Relaxed structures: NiO2

In NiO2, one O atom in 18 was replaced by Be, Si or Ge. All runs used one cell of 27 atoms, in which the atoms and the lattice relaxed.

Be substituting for O in NiO2 (P-3m1), 1 in 18, spin-polarized, relaxed in HSE06+D3 (VASP):
{"group": "R3m", "cell": {"a": 8.329, "c": 13.626}, "sites": [["Be", "3a", 0, 0, 0.0899], ["Ni", "9b", 0.1091, 0.5545, 0.8852], ["Ni", "9b", 0.11, 0.22, 0.8847], ["Ni", "9b", 0.1104, 0.5552, 0.2185], ["O", "3a", 0, 0, 0.2868], ["O", "3a", 0, 0, 0.6191], ["O", "9b", 0.1983, 0.0992, 0.1379], ["O", "9b", 0.2186, 0.1093, 0.8191], ["O", "9b", 0.2219, 0.4438, 0.1504], ["O", "18c", 0.0002, 0.3347, 0.9528]]}

Be substituting for O in NiO2 (P-3m1), 1 in 18, spin-polarized, relaxed in rev-vdW-DF2 (VASP):
{"group": "R3m", "cell": {"a": 8.462, "c": 12.965}, "sites": [["Be", "3a", 0, 0, 0.0805], ["Ni", "9b", 0.1091, 0.2182, 0.8859], ["Ni", "9b", 0.1094, 0.5547, 0.8853], ["Ni", "9b", 0.1105, 0.5552, 0.2193], ["O", "3a", 0, 0, 0.2911], ["O", "3a", 0, 0, 0.6246], ["O", "9b", 0.1987, 0.0993, 0.1326], ["O", "9b", 0.2165, 0.1083, 0.8164], ["O", "9b", 0.2218, 0.1109, 0.48], ["O", "18c", 0.0019, 0.3343, 0.9575]]}

Be substituting for O in NiO2 (P-3m1), 1 in 18, spin-polarized, relaxed in r2SCAN+D3(BJ) (VASP):
{"group": "R3m", "cell": {"a": 8.374, "c": 13.035}, "sites": [["Be", "3a", 0, 0, 0.0821], ["Ni", "9b", 0.1093, 0.5546, 0.8855], ["Ni", "9b", 0.1096, 0.2192, 0.8853], ["Ni", "9b", 0.1105, 0.5553, 0.2191], ["O", "3a", 0, 0, 0.2907], ["O", "3a", 0, 0, 0.6239], ["O", "9b", 0.1989, 0.0995, 0.1339], ["O", "9b", 0.2175, 0.1087, 0.8162], ["O", "9b", 0.2221, 0.111, 0.4804], ["O", "18c", 0.0014, 0.3345, 0.957]]}

Si substituting for O in NiO2 (P-3m1), 1 in 18, relaxed in HSE06+D3 (VASP):
{"group": "R3m", "cell": {"a": 8.382, "c": 12.845}, "sites": [["Ni", "9b", 0.1088, 0.5544, 0.8796], ["Ni", "9b", 0.1094, 0.2188, 0.8991], ["Ni", "9b", 0.1108, 0.5554, 0.2225], ["O", "3a", 0, 0, 0.282], ["O", "3a", 0, 0, 0.6254], ["O", "9b", 0.1953, 0.0977, 0.1201], ["O", "9b", 0.2129, 0.1065, 0.8284], ["O", "9b", 0.2186, 0.1093, 0.4817], ["O", "18c", 0.0042, 0.3457, 0.9583], ["Si", "3a", 0, 0, 0.0487]]}

Si substituting for O in NiO2 (P-3m1), 1 in 18, relaxed in rev-vdW-DF2 (VASP):
{"group": "R3m", "cell": {"a": 8.507, "c": 12.755}, "sites": [["Ni", "9b", 0.1089, 0.2178, 0.899], ["Ni", "9b", 0.1096, 0.5548, 0.8799], ["Ni", "9b", 0.111, 0.5555, 0.2229], ["O", "3a", 0, 0, 0.2838], ["O", "3a", 0, 0, 0.6279], ["O", "9b", 0.1959, 0.098, 0.1187], ["O", "9b", 0.2123, 0.1061, 0.8261], ["O", "9b", 0.2181, 0.1091, 0.4805], ["O", "18c", 0.0037, 0.3275, 0.2935], ["Si", "3a", 0, 0, 0.0458]]}

Si substituting for O in NiO2 (P-3m1), 1 in 18, relaxed in r2SCAN+D3(BJ) (VASP):
{"group": "R3m", "cell": {"a": 8.421, "c": 12.717}, "sites": [["Ni", "9b", 0.1089, 0.2178, 0.8988], ["Ni", "9b", 0.1092, 0.5546, 0.8802], ["Ni", "9b", 0.1109, 0.5555, 0.2227], ["O", "3a", 0, 0, 0.284], ["O", "3a", 0, 0, 0.6277], ["O", "9b", 0.1957, 0.0979, 0.1195], ["O", "9b", 0.2129, 0.1064, 0.8258], ["O", "9b", 0.2181, 0.1091, 0.4803], ["O", "18c", 0.0047, 0.3279, 0.2934], ["Si", "3a", 0, 0, 0.0465]]}

Ge substituting for O in NiO2 (P-3m1), 1 in 18, relaxed in HSE06+D3 (VASP):
{"group": "R3m", "cell": {"a": 8.381, "c": 13.11}, "sites": [["Ge", "3a", 0, 0, 0.627], ["Ni", "9b", 0.2201, 0.11, 0.7703], ["Ni", "9b", 0.2217, 0.4433, 0.1192], ["Ni", "9b", 0.2221, 0.4442, 0.7787], ["O", "3a", 0, 0, 0.0437], ["O", "3a", 0, 0, 0.3837], ["O", "9b", 0.0997, 0.1994, 0.5391], ["O", "9b", 0.1069, 0.2138, 0.8392], ["O", "9b", 0.11, 0.22, 0.1843], ["O", "18c", 0.0104, 0.3365, 0.0433]]}

Ge substituting for O in NiO2 (P-3m1), 1 in 18, relaxed in rev-vdW-DF2 (VASP):
{"group": "R3m", "cell": {"a": 8.512, "c": 13.011}, "sites": [["Ge", "3a", 0, 0, 0.9638], ["Ni", "9b", 0.2198, 0.1099, 0.1047], ["Ni", "9b", 0.2219, 0.4439, 0.4524], ["Ni", "9b", 0.2222, 0.4443, 0.1122], ["O", "3a", 0, 0, 0.3753], ["O", "3a", 0, 0, 0.7153], ["O", "9b", 0.1004, 0.2008, 0.8731], ["O", "9b", 0.1066, 0.2132, 0.1754], ["O", "9b", 0.1099, 0.2199, 0.5192], ["O", "18c", 0.008, 0.3378, 0.3753]]}

Ge substituting for O in NiO2 (P-3m1), 1 in 18, relaxed in r2SCAN+D3(BJ) (VASP):
{"group": "R3m", "cell": {"a": 8.426, "c": 12.96}, "sites": [["Ge", "3a", 0, 0, 0.9618], ["Ni", "9b", 0.22, 0.11, 0.1028], ["Ni", "9b", 0.2218, 0.4436, 0.4506], ["Ni", "9b", 0.2222, 0.4443, 0.1105], ["O", "3a", 0, 0, 0.3734], ["O", "3a", 0, 0, 0.7136], ["O", "9b", 0.1003, 0.2006, 0.8714], ["O", "9b", 0.1068, 0.2136, 0.1737], ["O", "9b", 0.1098, 0.2197, 0.5177], ["O", "18c", 0.0087, 0.3375, 0.3735]]}
